Relaxed structures: SnSi3C4

One point defect at a time was put into SnSi3C4: C interstitial; O interstitial. The perfect cell has 32 atoms. Its lattice was held, and the atoms relaxed.

A neutral C interstitial in SnSi3C4 (R3m), 32-atom cell, spin-polarized, relaxed in PBE (VASP):
33
Lattice="-3.2213 5.5795 0 -3.2213 -5.5795 0 3.2213 -1.8598 10.5822" pbc="T T T"
Si -3.228 -1.779 0.488
Si -4.799 0.941 0.488
Si -1.627 0.959 0.5
Si -3.227 3.755 0.546
C -3.216 -1.695 2.306
C -4.72 0.91 2.306
C -1.618 0.964 2.349
C -3.223 3.757 2.409
Sn -3.141 -3.635 2.892
Sn -4.833 -0.892 3.339
Sn -1.6 -0.869 3.324
Sn -3.197 1.896 3.324
C -2.691 -3.375 4.899
C 0.026 -3.701 5.528
C -1.615 -0.859 5.528
C 1.588 -0.904 5.563
C -0.353 1.694 5.805
Si -1.469 -2.669 6.064
Si -3.234 0.031 6.132
Si -0.05 -0.07 6.226
Si -1.729 2.839 6.226
C -0.02 -5.553 8.016
C -1.649 -2.773 7.954
C 1.556 -2.753 8.076
C -0.029 -0.008 8.076
Si -1.638 -4.624 8.609
Si -3.246 -1.838 8.609
Si -0.035 -1.842 8.628
Si -1.634 0.955 8.644
C -1.618 -4.604 10.5
C 1.603 -4.616 10.521
C -3.218 -1.831 10.5
C -0.004 -1.824 10.466

A neutral O interstitial in SnSi3C4 (R3m), 32-atom cell, relaxed in PBE (VASP):
33
Lattice="-3.2213 5.5795 0 -3.2213 -5.5795 0 3.2213 -1.8598 10.5822" pbc="T T T"
Si -4.816 0.957 0.536
Si -3.197 -1.873 0.562
Si -1.593 0.911 0.587
Si -3.201 3.7 0.574
C -4.812 1.096 2.349
C -3.188 -1.836 2.412
C -1.597 0.925 2.443
C -3.174 3.733 2.423
Sn -4.788 -0.775 3.149
Sn -3.229 -3.681 3.353
Sn -1.569 -0.938 3.354
Sn -3.181 1.888 3.387
C -1.613 -6.198 5.337
O -2.102 3.625 5.252
C -0.067 -3.964 5.598
C -1.56 -1.008 5.562
C -0.003 1.845 5.575
Si -3.209 -0.142 6.14
Si 0.014 0.042 6.121
Si -1.583 -2.877 6.164
Si -1.671 2.388 6.218
C -3.207 -0.094 8.041
C 0.029 -0.057 8.019
C -1.606 2.718 8.041
C -1.593 -2.852 8.05
Si 0.011 -1.91 8.643
Si -1.585 -4.712 8.654
Si -3.205 -1.929 8.657
Si -1.596 0.854 8.651
C -1.588 -4.677 10.546
C -3.206 -1.884 10.547
C 0.017 -1.871 10.537
C -1.59 0.928 10.513
